Relaxed structures: Pt3Cu2Al

In Pt3Cu2Al, every Cu atom was replaced by Ni, Rh or Ir. Each began in the structure of Pt3Cu2Al, and the atoms and the lattice relaxed within its symmetry.

Pt3Cu2Al (Cmmm), relaxed in SG4 (VASP):
{"group": "Cmmm", "cell": {"a": 3.957, "b": 11.877, "c": 6.876}, "sites": [["Al", "4j", 0, 0.159, 0.5], ["Cu", "2b", 0, 0.5, 0], ["Cu", "2c", 0, 0.5, 0.5], ["Cu", "4i", 0, 0.1695, 0], ["Pt", "4k", 0, 0, 0.2454], ["Pt", "8n", 0, 0.3323, 0.2579]]}

Pt3Cu2Al (Cmmm), relaxed in r2SCAN (our DFT code):
{"group": "Cmmm", "cell": {"a": 3.99, "b": 11.973, "c": 6.858}, "sites": [["Al", "4j", 0, 0.1591, 0.5], ["Cu", "2b", 0, 0.5, 0], ["Cu", "2c", 0, 0.5, 0.5], ["Cu", "4i", 0, 0.1695, 0], ["Pt", "4k", 0, 0, 0.2466], ["Pt", "8n", 0, 0.3321, 0.2594]]}

Pt3Cu2Al (Cmmm), relaxed in HISS (our DFT code):
{"group": "Cmmm", "cell": {"a": 3.992, "b": 11.991, "c": 6.829}, "sites": [["Al", "4j", 0, 0.1589, 0.5], ["Cu", "2b", 0, 0.5, 0], ["Cu", "2c", 0, 0.5, 0.5], ["Cu", "4i", 0, 0.1687, 0], ["Pt", "4k", 0, 0, 0.2504], ["Pt", "8n", 0, 0.3316, 0.2624]]}

Pt3Cu2Al (Cmmm), relaxed in HSE06 (our DFT code):
{"group": "Cmmm", "cell": {"a": 4.007, "b": 12.032, "c": 6.829}, "sites": [["Al", "4j", 0, 0.1589, 0.5], ["Cu", "2b", 0, 0.5, 0], ["Cu", "2c", 0, 0.5, 0.5], ["Cu", "4i", 0, 0.1689, 0], ["Pt", "4k", 0, 0, 0.2495], ["Pt", "8n", 0, 0.3316, 0.2619]]}

Pt3Cu2Al (Cmmm), relaxed in optB88-vdW (SIESTA):
{"group": "Cmmm", "cell": {"a": 4.053, "b": 12.162, "c": 6.906}, "sites": [["Al", "4j", 0, 0.1585, 0.5], ["Cu", "2b", 0, 0.5, 0], ["Cu", "2c", 0, 0.5, 0.5], ["Cu", "4i", 0, 0.1698, 0], ["Pt", "4k", 0, 0, 0.2459], ["Pt", "8n", 0, 0.332, 0.2594]]}

Pt3Ni2Al (Cmmm), spin-polarized, relaxed in r2SCAN (our DFT code) (doubtful):
{"group": "Cmmm", "cell": {"a": 3.903, "b": 11.724, "c": 7.062}, "sites": [["Al", "4j", 0, 0.1561, 0.5], ["Ni", "2b", 0, 0.5, 0], ["Ni", "2c", 0, 0.5, 0.5], ["Ni", "4i", 0, 0.1703, 0], ["Pt", "4k", 0, 0, 0.2443], ["Pt", "8n", 0, 0.3329, 0.2541]]}

Pt3Ni2Al (Cmmm), spin-polarized, relaxed in HISS (our DFT code) (doubtful):
{"group": "Cmmm", "cell": {"a": 3.935, "b": 11.908, "c": 7.016}, "sites": [["Al", "4j", 0, 0.1602, 0.5], ["Ni", "2b", 0, 0.5, 0], ["Ni", "2c", 0, 0.5, 0.5], ["Ni", "4i", 0, 0.1698, 0], ["Pt", "4k", 0, 0, 0.253], ["Pt", "8n", 0, 0.3329, 0.2614]]}

Pt3Ni2Al (Cmmm), spin-polarized, relaxed in HSE06 (our DFT code) (doubtful):
{"group": "Cmmm", "cell": {"a": 3.973, "b": 11.802, "c": 7.035}, "sites": [["Al", "4j", 0, 0.1568, 0.5], ["Ni", "2b", 0, 0.5, 0], ["Ni", "2c", 0, 0.5, 0.5], ["Ni", "4i", 0, 0.1712, 0], ["Pt", "4k", 0, 0, 0.2442], ["Pt", "8n", 0, 0.3321, 0.2619]]}

Pt3Rh2Al (Cmmm), relaxed in r2SCAN (our DFT code):
{"group": "Cmmm", "cell": {"a": 3.859, "b": 11.663, "c": 7.699}, "sites": [["Al", "4j", 0, 0.1553, 0.5], ["Pt", "4k", 0, 0, 0.2494], ["Pt", "8n", 0, 0.3301, 0.2614], ["Rh", "2b", 0, 0.5, 0], ["Rh", "2c", 0, 0.5, 0.5], ["Rh", "4i", 0, 0.1689, 0]]}

Pt3Rh2Al (Cmmm), relaxed in HISS (our DFT code):
{"group": "Cmmm", "cell": {"a": 3.83, "b": 11.569, "c": 7.671}, "sites": [["Al", "4j", 0, 0.1538, 0.5], ["Pt", "4k", 0, 0, 0.2464], ["Pt", "8n", 0, 0.3295, 0.2628], ["Rh", "2b", 0, 0.5, 0], ["Rh", "2c", 0, 0.5, 0.5], ["Rh", "4i", 0, 0.1698, 0]]}

Pt3Rh2Al (Cmmm), relaxed in HSE06 (our DFT code):
{"group": "Cmmm", "cell": {"a": 3.847, "b": 11.627, "c": 7.667}, "sites": [["Al", "4j", 0, 0.1537, 0.5], ["Pt", "4k", 0, 0, 0.2474], ["Pt", "8n", 0, 0.3295, 0.2619], ["Rh", "2b", 0, 0.5, 0], ["Rh", "2c", 0, 0.5, 0.5], ["Rh", "4i", 0, 0.1699, 0]]}

Pt3Ir2Al (Cmmm), relaxed in SG4 (VASP):
{"group": "Cmmm", "cell": {"a": 3.845, "b": 11.57, "c": 7.773}, "sites": [["Al", "4j", 0, 0.1556, 0.5], ["Ir", "2b", 0, 0.5, 0], ["Ir", "2c", 0, 0.5, 0.5], ["Ir", "4i", 0, 0.1685, 0], ["Pt", "4k", 0, 0, 0.2495], ["Pt", "8n", 0, 0.3303, 0.2584]]}

Pt3Ir2Al (Cmmm), relaxed in HISS (our DFT code):
{"group": "Cmmm", "cell": {"a": 3.856, "b": 11.575, "c": 7.713}, "sites": [["Al", "4j", 0, 0.1526, 0.5], ["Ir", "2b", 0, 0.5, 0], ["Ir", "2c", 0, 0.5, 0.5], ["Ir", "4i", 0, 0.1696, 0], ["Pt", "4k", 0, 0, 0.2503], ["Pt", "8n", 0, 0.3289, 0.2579]]}

Pt3Ir2Al (Cmmm), relaxed in HSE06 (our DFT code):
{"group": "Cmmm", "cell": {"a": 3.859, "b": 11.624, "c": 7.749}, "sites": [["Al", "4j", 0, 0.1527, 0.5], ["Ir", "2b", 0, 0.5, 0], ["Ir", "2c", 0, 0.5, 0.5], ["Ir", "4i", 0, 0.1695, 0], ["Pt", "4k", 0, 0, 0.2499], ["Pt", "8n", 0, 0.3291, 0.2583]]}

Pt3Ir2Al (Cmmm), relaxed in optB88-vdW (SIESTA):
{"group": "Cmmm", "cell": {"a": 3.902, "b": 11.8, "c": 7.896}, "sites": [["Al", "4j", 0, 0.1543, 0.5], ["Ir", "2b", 0, 0.5, 0], ["Ir", "2c", 0, 0.5, 0.5], ["Ir", "4i", 0, 0.1692, 0], ["Pt", "4k", 0, 0, 0.2479], ["Pt", "8n", 0, 0.3301, 0.2602]]}

Pt3Rh2Al (Cmmm), held on the lattice of Pt3Cu2Al, relaxed in PBEsol (our DFT code):
{"group": "Cmmm", "cell": {"a": 3.961, "b": 11.889, "c": 6.873}, "sites": [["Al", "4j", 0, 0.1557, 0.5], ["Pt", "4k", 0, 0, 0.2492], ["Pt", "8n", 0, 0.3284, 0.2641], ["Rh", "2b", 0, 0.5, 0], ["Rh", "2c", 0, 0.5, 0.5], ["Rh", "4i", 0, 0.1692, 0]]}

Pt3Rh2Al (Cmmm), held on the lattice of Pt3Cu2Al, relaxed in r2SCAN (our DFT code):
{"group": "Cmmm", "cell": {"a": 3.99, "b": 11.971, "c": 6.86}, "sites": [["Al", "4j", 0, 0.1554, 0.5], ["Pt", "4k", 0, 0, 0.2494], ["Pt", "8n", 0, 0.328, 0.2663], ["Rh", "2b", 0, 0.5, 0], ["Rh", "2c", 0, 0.5, 0.5], ["Rh", "4i", 0, 0.1698, 0]]}

Pt3Rh2Al (Cmmm), held on the lattice of Pt3Cu2Al, relaxed in HISS (our DFT code):
{"group": "Cmmm", "cell": {"a": 3.991, "b": 11.989, "c": 6.833}, "sites": [["Al", "4j", 0, 0.1551, 0.5], ["Pt", "4k", 0, 0, 0.2494], ["Pt", "8n", 0, 0.3281, 0.2681], ["Rh", "2b", 0, 0.5, 0], ["Rh", "2c", 0, 0.5, 0.5], ["Rh", "4i", 0, 0.1713, 0]]}

Pt3Rh2Al (Cmmm), held on the lattice of Pt3Cu2Al, relaxed in HSE06 (our DFT code):
{"group": "Cmmm", "cell": {"a": 4.005, "b": 12.029, "c": 6.835}, "sites": [["Al", "4j", 0, 0.1548, 0.5], ["Pt", "4k", 0, 0, 0.249], ["Pt", "8n", 0, 0.3283, 0.2673], ["Rh", "2b", 0, 0.5, 0], ["Rh", "2c", 0, 0.5, 0.5], ["Rh", "4i", 0, 0.1712, 0]]}
